Relaxed structures: HfTi2SnS8

In HfTi2SnS8, every Hf atom was replaced by Zr, Nb or Mo. Each began in the structure of HfTi2SnS8, and the atoms and the lattice relaxed within its symmetry.

HfTi2SnS8 (P3m1), relaxed in r2SCAN+rVV10:
{"group": "P3m1", "cell": {"a": 3.539, "c": 23.596}, "sites": [["Hf", "1c", "2/3", "1/3", 0.059], ["S", "1a", 0, 0, 0.2505], ["S", "1a", 0, 0, 0.5095], ["S", "1a", 0, 0, 0.7525], ["S", "1a", 0, 0, 0.9963], ["S", "1b", "1/3", "2/3", 0.1216], ["S", "1b", "1/3", "2/3", 0.6242], ["S", "1c", "2/3", "1/3", 0.3781], ["S", "1c", "2/3", "1/3", 0.8672], ["Sn", "1b", "1/3", "2/3", 0.3143], ["Ti", "1b", "1/3", "2/3", 0.8099], ["Ti", "1c", "2/3", "1/3", 0.5669]]}

ZrTi2SnS8 (P3m1), relaxed in r2SCAN+rVV10:
{"group": "P3m1", "cell": {"a": 3.551, "c": 23.565}, "sites": [["S", "1a", 0, 0, 0.2506], ["S", "1a", 0, 0, 0.5095], ["S", "1a", 0, 0, 0.7524], ["S", "1a", 0, 0, 0.9956], ["S", "1b", "1/3", "2/3", 0.1228], ["S", "1b", "1/3", "2/3", 0.6239], ["S", "1c", "2/3", "1/3", 0.3781], ["S", "1c", "2/3", "1/3", 0.8668], ["Sn", "1b", "1/3", "2/3", 0.3144], ["Ti", "1b", "1/3", "2/3", 0.8097], ["Ti", "1c", "2/3", "1/3", 0.5668], ["Zr", "1c", "2/3", "1/3", 0.0593]]}

ZrTi2SnS8 (P3m1), relaxed in rVV10:
{"group": "P3m1", "cell": {"a": 3.593, "c": 23.397}, "sites": [["S", "1a", 0, 0, 0.249], ["S", "1a", 0, 0, 0.5086], ["S", "1a", 0, 0, 0.7513], ["S", "1a", 0, 0, 0.9945], ["S", "1b", "1/3", "2/3", 0.1235], ["S", "1b", "1/3", "2/3", 0.6248], ["S", "1c", "2/3", "1/3", 0.3805], ["S", "1c", "2/3", "1/3", 0.8675], ["Sn", "1b", "1/3", "2/3", 0.3148], ["Ti", "1b", "1/3", "2/3", 0.8096], ["Ti", "1c", "2/3", "1/3", 0.5668], ["Zr", "1c", "2/3", "1/3", 0.0591]]}

NbTi2SnS8 (P3m1), relaxed in rVV10:
{"group": "P3m1", "cell": {"a": 3.514, "c": 23.562}, "sites": [["Nb", "1c", "2/3", "1/3", 0.0592], ["S", "1a", 0, 0, 0.2466], ["S", "1a", 0, 0, 0.5074], ["S", "1a", 0, 0, 0.752], ["S", "1a", 0, 0, 0.9954], ["S", "1b", "1/3", "2/3", 0.123], ["S", "1b", "1/3", "2/3", 0.6257], ["S", "1c", "2/3", "1/3", 0.3793], ["S", "1c", "2/3", "1/3", 0.8703], ["Sn", "1b", "1/3", "2/3", 0.3132], ["Ti", "1b", "1/3", "2/3", 0.8111], ["Ti", "1c", "2/3", "1/3", 0.5668]]}

MoTi2SnS8 (P3m1), unstable to distortion according to a learned potential, relaxed in r2SCAN+rVV10:
{"group": "P3m1", "cell": {"a": 3.44, "c": 23.597}, "sites": [["Mo", "1c", "2/3", "1/3", 0.0588], ["S", "1a", 0, 0, 0.2453], ["S", "1a", 0, 0, 0.5077], ["S", "1a", 0, 0, 0.7546], ["S", "1a", 0, 0, 0.9977], ["S", "1b", "1/3", "2/3", 0.1199], ["S", "1b", "1/3", "2/3", 0.626], ["S", "1c", "2/3", "1/3", 0.3759], ["S", "1c", "2/3", "1/3", 0.8728], ["Sn", "1b", "1/3", "2/3", 0.3107], ["Ti", "1b", "1/3", "2/3", 0.8136], ["Ti", "1c", "2/3", "1/3", 0.567]]}

MoTi2SnS8 (P3m1), unstable to distortion according to a learned potential, relaxed in rVV10:
{"group": "P3m1", "cell": {"a": 3.485, "c": 23.476}, "sites": [["Mo", "1c", "2/3", "1/3", 0.059], ["S", "1a", 0, 0, 0.244], ["S", "1a", 0, 0, 0.5068], ["S", "1a", 0, 0, 0.7533], ["S", "1a", 0, 0, 0.9967], ["S", "1b", "1/3", "2/3", 0.1212], ["S", "1b", "1/3", "2/3", 0.6266], ["S", "1c", "2/3", "1/3", 0.378], ["S", "1c", "2/3", "1/3", 0.8731], ["Sn", "1b", "1/3", "2/3", 0.3112], ["Ti", "1b", "1/3", "2/3", 0.8131], ["Ti", "1c", "2/3", "1/3", 0.5669]]}
